Relaxed structures: Ni6SnSe2

In Ni6SnSe2, one Sn atom in 4 was replaced by Ga, In or Bi. All runs used one cell of 36 atoms, in which the atoms and the lattice relaxed.

Ni6SnSe2 (Cm), relaxed in r2SCAN:
{"group": "Cm", "cell": {"a": 5.184, "b": 5.184, "c": 9.635, "beta": 105.59}, "sites": [["Ni", "2a", 0.0009, 0, 0.0018], ["Ni", "2a", 0.2998, 0, 0.5993], ["Ni", "4b", 0.1494, 0.25, 0.7988], ["Ni", "4b", 0.3508, 0.25, 0.2016], ["Se", "2a", 0.1769, 0, 0.3539], ["Se", "2a", 0.3164, 0.5, 0.6329], ["Sn", "2a", 0.4992, 0, 0.9985]]}

Ni6SnSe2 (Cm), relaxed in PBEsol:
{"group": "Cm", "cell": {"a": 5.154, "b": 5.154, "c": 9.571, "beta": 105.61}, "sites": [["Ni", "2a", 0.0008, 0, 0.0016], ["Ni", "2a", 0.3004, 0, 0.6004], ["Ni", "4b", 0.1486, 0.25, 0.7971], ["Ni", "4b", 0.3516, 0.25, 0.2033], ["Se", "2a", 0.1779, 0, 0.356], ["Se", "2a", 0.3149, 0.5, 0.6298], ["Sn", "2a", 0.4993, 0, 0.9986]]}

Ni6SnSe2 (Cm), relaxed in HSE06:
{"group": "Cm", "cell": {"a": 5.168, "b": 5.168, "c": 9.674, "beta": 105.49}, "sites": [["Ni", "2a", 0.2024, 0.5, 0.4052], ["Ni", "2a", 0.4983, 0.5, 0.9965], ["Ni", "4b", 0.1492, 0.25, 0.7986], ["Ni", "4b", 0.3501, 0.25, 0.2001], ["Se", "2a", 0.1807, 0, 0.3611], ["Se", "2a", 0.3247, 0.5, 0.6497], ["Sn", "2a", 0.0015, 0.5, 0.003]]}

Ga substituting for Sn in Ni6SnSe2 (Cm), 1 in 4, relaxed in r2SCAN:
36
Lattice="-7.2817 0 0.0006 0 7.2817 -0.0006 1.8212 1.8212 -9.2755" pbc="T T T"
Ni -1.782 5.5 -9.262
Ni 1.784 5.5 -9.261
Ni -1.782 9.065 -9.261
Ni 1.784 9.066 -9.259
Ni -3.64 1.814 -7.409
Ni 0.001 1.779 -7.442
Ni -5.468 3.642 -7.409
Ni -1.812 3.64 -7.41
Ni -3.642 5.47 -7.41
Ni 0.002 5.505 -7.444
Ni -5.502 7.283 -7.442
Ni -1.777 7.284 -7.444
Se -5.469 1.813 -6.001
Se -1.811 1.813 -6
Se -5.469 5.47 -6
Se -1.812 5.47 -6.007
Ni -5.469 1.813 -3.727
Ni -1.815 1.813 -3.719
Ni -5.469 5.466 -3.719
Ni -1.815 5.467 -3.727
Se -3.632 3.65 -3.403
Se -0.008 3.649 -3.4
Se -3.632 7.274 -3.4
Se -0.008 7.274 -3.397
Ni -3.631 1.821 -1.866
Ni -0.01 1.821 -1.86
Ni -5.461 3.651 -1.866
Ni -5.461 7.272 -1.86
Ni -1.821 3.684 -1.821
Ni -3.597 5.461 -1.821
Ni -0.044 5.461 -1.816
Ni -1.821 7.238 -1.816
Sn -5.46 1.821 -0.014
Sn -1.821 1.821 -0.011
Sn -5.461 5.461 -0.011
Ga -1.821 5.461 -0.009

Ga substituting for Sn in Ni6SnSe2 (Cm), 1 in 4, relaxed in PBEsol:
36
Lattice="-7.2428 -0.0001 0.0003 0.0001 7.2428 -0.0003 1.8111 1.8111 -9.2079" pbc="T T T"
Ni -1.771 5.471 -9.196
Ni 1.773 5.471 -9.194
Ni -1.772 9.015 -9.194
Ni 1.773 9.016 -9.192
Ni 0 1.772 -7.372
Ni 0.002 5.473 -7.373
Ni -5.471 7.243 -7.372
Ni -1.77 7.245 -7.373
Ni -3.621 1.804 -7.339
Ni -5.439 3.622 -7.339
Ni -1.802 3.62 -7.34
Ni -3.623 5.44 -7.34
Se -5.44 1.802 -5.938
Se -1.802 1.802 -5.935
Se -5.44 5.441 -5.935
Se -1.802 5.441 -5.943
Ni -5.437 1.805 -3.688
Ni -1.807 1.805 -3.679
Ni -5.438 5.436 -3.679
Ni -1.807 5.436 -3.689
Se -3.613 3.63 -3.406
Se -0.008 3.629 -3.403
Se -3.613 7.235 -3.403
Se -0.007 7.235 -3.4
Ni -3.613 1.811 -1.867
Ni -0.008 1.811 -1.862
Ni -5.431 3.629 -1.867
Ni -5.431 7.235 -1.862
Ni -1.811 3.66 -1.829
Ni -3.583 5.432 -1.829
Ni -0.039 5.432 -1.824
Ni -1.811 7.204 -1.824
Sn -5.431 1.811 -0.011
Sn -1.811 1.811 -0.01
Sn -5.432 5.432 -0.01
Ga -1.811 5.432 -0.011

Ga substituting for Sn in Ni6SnSe2 (Cm), 1 in 4, relaxed in HSE06:
36
Lattice="-7.248 -0.0027 -0.0002 0.0027 7.248 0.0002 1.8124 1.8124 -9.3425" pbc="T T T"
Ni -1.778 5.468 -9.313
Ni 1.781 5.469 -9.311
Ni -1.777 9.027 -9.311
Ni 1.783 9.028 -9.31
Ni -3.624 1.803 -7.465
Ni 0.001 1.777 -7.49
Ni -5.443 3.621 -7.465
Ni -1.803 3.621 -7.466
Ni -3.624 5.442 -7.466
Ni 0.003 5.471 -7.491
Ni -5.468 7.246 -7.49
Ni -1.774 7.248 -7.491
Se -5.444 1.802 -6.072
Se -1.804 1.803 -6.072
Se -5.442 5.441 -6.072
Se -1.803 5.442 -6.078
Ni -5.444 1.801 -3.799
Ni -1.805 1.803 -3.79
Ni -5.442 5.441 -3.79
Ni -1.804 5.441 -3.794
Se -3.61 3.636 -3.374
Se -0.01 3.636 -3.37
Se -3.609 7.235 -3.37
Se -0.009 7.237 -3.366
Ni -3.613 1.812 -1.873
Ni -0.009 1.813 -1.867
Ni -5.433 3.632 -1.873
Ni -5.432 7.236 -1.867
Ni -1.811 3.663 -1.827
Ni -3.582 5.435 -1.827
Ni -0.038 5.436 -1.821
Ni -1.81 7.208 -1.821
Sn -5.434 1.811 -0.032
Sn -1.812 1.812 -0.027
Sn -5.433 5.433 -0.027
Ga -1.81 5.435 -0.026

In substituting for Sn in Ni6SnSe2 (Cm), 1 in 4, relaxed in r2SCAN:
36
Lattice="-7.322 0.0001 0.0003 -0.0001 7.322 -0.0003 1.8308 1.8308 -9.302" pbc="T T T"
Ni -5.483 1.839 -9.286
Ni -1.838 1.839 -9.286
Ni -5.483 5.484 -9.286
Ni -1.838 5.484 -9.286
Ni -3.66 1.834 -7.422
Ni 0 1.839 -7.421
Ni -5.488 3.662 -7.422
Ni -1.832 3.662 -7.421
Ni -3.66 5.49 -7.421
Ni 0 5.484 -7.42
Ni -5.483 7.322 -7.421
Ni -1.838 7.322 -7.42
Se -5.493 1.829 -6.011
Se -1.829 1.829 -6.01
Se -5.493 5.493 -6.01
Se -1.829 5.493 -6.007
Ni -5.492 1.831 -3.734
Ni -1.833 1.83 -3.734
Ni -5.492 5.49 -3.734
Ni -1.832 5.49 -3.727
Se -3.66 3.662 -3.417
Se 0 3.662 -3.416
Se -3.66 7.322 -3.416
Se 0 7.322 -3.416
Ni -3.664 1.831 -1.873
Ni 0.003 1.831 -1.873
Ni -5.491 3.658 -1.873
Ni -1.83 3.656 -1.877
Ni -3.666 5.492 -1.877
Ni 0.005 5.492 -1.877
Ni -5.491 7.325 -1.873
Ni -1.83 7.327 -1.877
Sn -5.491 1.831 -0.011
Sn -1.83 1.831 -0.014
Sn -5.491 5.492 -0.014
In -1.831 5.491 -0.007

In substituting for Sn in Ni6SnSe2 (Cm), 1 in 4, relaxed in PBEsol:
36
Lattice="-7.2847 0 0.0005 0 7.2847 -0.0005 1.8218 1.8218 -9.2303" pbc="T T T"
Ni -5.455 1.83 -9.216
Ni -1.828 1.83 -9.216
Ni -5.455 5.456 -9.216
Ni -1.828 5.456 -9.216
Ni 0.001 1.829 -7.35
Ni -5.455 7.285 -7.35
Ni -3.641 1.824 -7.349
Ni -5.461 3.643 -7.349
Ni -1.822 3.644 -7.348
Ni -3.641 5.463 -7.348
Ni 0 5.457 -7.349
Ni -1.827 7.285 -7.349
Se -5.464 1.82 -5.946
Se -1.819 1.82 -5.945
Se -5.465 5.466 -5.945
Se -1.819 5.466 -5.943
Ni -5.464 1.82 -3.693
Ni -1.822 1.82 -3.693
Ni -5.465 5.462 -3.693
Ni -1.822 5.463 -3.686
Se -3.641 3.643 -3.417
Se 0 3.643 -3.417
Se -3.642 7.285 -3.417
Se 0 7.284 -3.417
Ni -3.645 1.822 -1.875
Ni 0.003 1.822 -1.875
Ni -5.463 3.64 -1.875
Ni -1.821 3.637 -1.879
Ni -3.648 5.464 -1.879
Ni 0.005 5.463 -1.878
Ni -5.463 7.287 -1.875
Ni -1.821 7.29 -1.878
Sn -5.463 1.822 -0.009
Sn -1.821 1.822 -0.012
Sn -5.463 5.464 -0.012
In -1.821 5.463 -0.008

In substituting for Sn in Ni6SnSe2 (Cm), 1 in 4, relaxed in HSE06:
36
Lattice="-7.2891 -0.0056 -0.0003 0.0056 7.2891 0.0003 1.8234 1.8234 -9.3682" pbc="T T T"
Ni -5.455 1.829 -9.336
Ni -1.832 1.832 -9.335
Ni -5.452 5.451 -9.335
Ni -1.829 5.454 -9.334
Ni -3.644 1.824 -7.476
Ni 0.001 1.834 -7.473
Ni -5.459 3.64 -7.476
Ni -1.825 3.643 -7.475
Ni -3.641 5.459 -7.475
Ni 0.003 5.454 -7.472
Ni -5.449 7.285 -7.473
Ni -1.829 7.287 -7.472
Se -5.467 1.816 -6.083
Se -1.82 1.819 -6.082
Se -5.465 5.464 -6.082
Se -1.817 5.466 -6.08
Ni -5.463 1.82 -3.807
Ni -1.825 1.823 -3.807
Ni -5.46 5.459 -3.807
Ni -1.822 5.462 -3.801
Se -3.64 3.643 -3.385
Se 0.001 3.646 -3.382
Se -3.637 7.285 -3.382
Se 0.005 7.288 -3.385
Ni -3.646 1.82 -1.878
Ni 0.005 1.822 -1.879
Ni -5.464 3.638 -1.878
Ni -1.82 3.639 -1.881
Ni -3.644 5.464 -1.881
Ni 0.009 5.468 -1.882
Ni -5.461 7.288 -1.879
Ni -1.816 7.292 -1.882
Sn -5.465 1.818 -0.029
Sn -1.821 1.821 -0.031
Sn -5.462 5.463 -0.031
In -1.818 5.466 -0.014

Bi substituting for Sn in Ni6SnSe2 (Cm), 1 in 4, relaxed in r2SCAN:
36
Lattice="-7.3715 -0.0003 0.0005 0.0003 7.3715 -0.0005 1.8437 1.8437 -9.2717" pbc="T T T"
Ni -5.509 1.862 -9.254
Ni -1.861 1.862 -9.253
Ni -5.509 5.51 -9.253
Ni -1.861 5.511 -9.253
Ni -3.686 1.85 -7.405
Ni 0.001 1.885 -7.37
Ni -5.521 3.685 -7.405
Ni -1.849 3.687 -7.406
Ni -3.684 5.522 -7.406
Ni -0.001 5.488 -7.371
Ni -5.486 7.373 -7.37
Ni -1.884 7.37 -7.371
Se -5.522 1.849 -5.985
Se -1.848 1.849 -5.99
Se -5.522 5.523 -5.99
Se -1.848 5.523 -5.984
Ni -5.526 1.845 -3.702
Ni -1.845 1.845 -3.715
Ni -5.526 5.527 -3.715
Ni -1.845 5.527 -3.705
Se -3.69 3.681 -3.403
Se 0.005 3.681 -3.407
Se -3.69 7.376 -3.407
Se 0.005 7.377 -3.411
Ni -3.692 1.842 -1.864
Ni 0.006 1.843 -1.867
Ni -5.529 3.68 -1.864
Ni -1.842 3.655 -1.898
Ni -3.716 5.53 -1.898
Ni 0.031 5.53 -1.902
Ni -5.528 7.378 -1.867
Ni -1.842 7.402 -1.902
Sn -5.529 1.842 -0.015
Sn -1.842 1.842 -0.017
Sn -5.529 5.529 -0.017
Bi -1.842 5.529 -0.013

Bi substituting for Sn in Ni6SnSe2 (Cm), 1 in 4, relaxed in PBEsol:
36
Lattice="-7.3242 -0.0004 0.0005 0.0004 7.3242 -0.0005 1.8317 1.8317 -9.2178" pbc="T T T"
Ni -5.474 1.849 -9.203
Ni -1.849 1.85 -9.201
Ni -5.474 5.475 -9.201
Ni -1.848 5.476 -9.201
Ni -3.663 1.838 -7.347
Ni 0.001 1.868 -7.312
Ni -5.486 3.661 -7.347
Ni -1.837 3.663 -7.348
Ni -3.66 5.487 -7.348
Ni -0.001 5.457 -7.312
Ni -5.455 7.325 -7.312
Ni -1.867 7.323 -7.312
Se -5.486 1.838 -5.93
Se -1.838 1.838 -5.936
Se -5.486 5.486 -5.936
Se -1.838 5.486 -5.929
Ni -5.491 1.833 -3.671
Ni -1.832 1.834 -3.685
Ni -5.49 5.492 -3.685
Ni -1.832 5.492 -3.674
Se -3.667 3.657 -3.411
Se 0.005 3.657 -3.416
Se -3.667 7.329 -3.416
Se 0.006 7.33 -3.419
Ni -3.666 1.83 -1.869
Ni 0.004 1.831 -1.873
Ni -1.83 3.637 -1.9
Ni -5.493 3.658 -1.869
Ni -3.687 5.494 -1.9
Ni 0.026 5.494 -1.904
Ni -5.493 7.328 -1.873
Ni -1.83 7.35 -1.904
Sn -5.493 1.83 -0.016
Sn -1.831 1.831 -0.015
Sn -5.493 5.493 -0.015
Bi -1.83 5.493 -0.009

Bi substituting for Sn in Ni6SnSe2 (Cm), 1 in 4, relaxed in HSE06:
36
Lattice="-7.353 0.002 0.0003 -0.002 7.353 -0.0003 1.8382 1.8382 -9.3049" pbc="T T T"
Ni -5.503 1.852 -9.273
Ni -1.851 1.851 -9.264
Ni -5.504 5.504 -9.264
Ni -1.851 5.504 -9.256
Ni -3.676 1.854 -7.439
Ni -0.002 1.883 -7.4
Ni -5.501 3.679 -7.439
Ni -1.854 3.679 -7.438
Ni -3.676 5.501 -7.438
Ni -0.004 5.472 -7.399
Ni -5.472 7.353 -7.4
Ni -1.883 7.351 -7.399
Se -5.513 1.842 -6.043
Se -1.843 1.841 -6.044
Se -5.514 5.512 -6.044
Se -1.842 5.513 -6.04
Ni -5.418 1.937 -3.76
Ni -1.941 1.946 -3.767
Ni -5.409 5.414 -3.767
Ni -1.955 5.4 -3.763
Se 0.001 3.671 -3.362
Se -3.684 7.356 -3.362
Se 0.014 7.369 -3.382
Se -3.684 3.671 -3.349
Ni 0.007 1.831 -1.889
Ni -1.828 3.647 -1.858
Ni -3.708 5.527 -1.858
Ni 0.03 5.529 -1.935
Ni -5.524 7.362 -1.889
Ni -1.826 7.385 -1.935
Ni -3.682 1.83 -1.83
Ni -5.525 3.673 -1.83
Sn -5.52 1.835 -0.031
Sn -1.834 1.832 -0.029
Sn -5.523 5.522 -0.029
Bi -1.834 5.521 -0.034
